Pb2FeTaO6 (Fm-3m)

The starting structure is Materials Project mp-1218012.

VASP relaxed the atoms and the lattice in PBE+U, with PBE PAW potentials (O, Fe_pv, Ta_pv, Pb_d), a 520 eV cutoff, Gaussian smearing of 0.05 eV, U = 5.3 eV on Fe d and 5×5×5 k-points along the computed cell's own vectors. r2SCAN was run once at that geometry, with no U, from the same starting spins. The spins are collinear and spin–orbit coupling is left out, so no moment has an orbital part. An atom's moment is the part within a sphere round it, so the atoms' moments needn't add up to the cell's. In a test, such moments on V to Ni lay typically 0.2 to 0.4 μB from measured ordered moments. In a test, a search of spin orders like the one below ended with antiparallel spins for three in four known antiferromagnets, and with parallel ones for seven in eight ferromagnets.

Computing times, on virtual CPUs of a shared Intel Xeon server
Method | k-points | Work | Runs | Total CPU time
PBE+U (VASP) | 5×5×5 | 1 cell of 20 atoms, relaxed | 9 | 87 min
r2SCAN (VASP) | 5×5×5 | 1 cell of 20 atoms, fixed geometry | 1 | 47 min
A total includes any relaxation, mostly from another method's geometry, and further runs for band edges, spin states, other properties or references, whose cells and meshes can differ.

The PBE+U formation energy is against the pure elements, each relaxed by the same method but with no U on Fe. It includes the fitted corrections of Wang et al. (2021) that the Materials Project uses: −0.687 eV for each O and −2.256 eV for each Fe. In a test on known compounds, such values lay typically 0.05 eV per atom from measured enthalpies, and over 0.18 in one case of ten. It doesn't show whether the crystal is stable against other compounds.

The crystal is cubic (Fm-3m). Its 20-atom cell in POSCAR format:
Pb2FeTaO6
1.0
-4.0352 0 -4.0352
0 -4.0352 -4.0352
-8.0704 -4.0352 4.0352
O Fe Ta Pb
12 2 2 4
Direct
0.248 0.376 0.624
0.752 0.124 0.876
0.752 0.8719 0.624
0.248 0.6281 0.876
0.248 0.124 0.876
0.752 0.376 0.624
0.248 0.876 0.124
0.752 0.624 0.376
0.752 0.3719 0.124
0.248 0.1281 0.376
0.248 0.624 0.376
0.752 0.876 0.124
0.5 0.25 0.75
0.5 0.75 0.25
0 0 0
0 0.5 0.5
0.25 0.875 0.625
0.75 0.625 0.875
0.25 0.375 0.125
0.75 0.125 0.375

Spin moments in μB, in the same order of atoms:
PBE+U: 0.07 0.07 0.07 0.07 0.07 0.07 −0.07 −0.07 −0.07 −0.07 −0.07 −0.07 4.32 −4.32 0.00 0.00 0.00 0.00 0.00 0.00
r2SCAN: 0.09 0.09 0.09 0.09 0.09 0.09 −0.09 −0.09 −0.09 −0.09 −0.09 −0.09 4.15 −4.15 0.00 0.00 0.00 0.00 0.00 0.00

Property | Method and value
Net spin moment of the 20-atom cell | PBE+U gives 0.00 μB, r2SCAN gives 0.00 μB
Formation energy | PBE+U gives −2.203 eV/atom
Volume | PBE+U gives 13.14 Å³ per atom

In PBE+U the state given has antiparallel spins that cancel, and a gap at the computed k-points. Its spins started with sizes of 5 μB on Fe. The cell was doubled to hold this order. The crystal was first relaxed from a start with parallel spins, and two other patterns of signs were then tried at that geometry. The lower lay 22 meV per atom of Fe below the first state, so it was relaxed in its turn and is the one given. The first had parallel spins, with a net moment of 10.00 μB for this cell. An order that wasn't tried may lie lower. The relaxation kept the symmetry of the atoms and their starting spins. Any distortions of under 0.02 Å were then averaged out.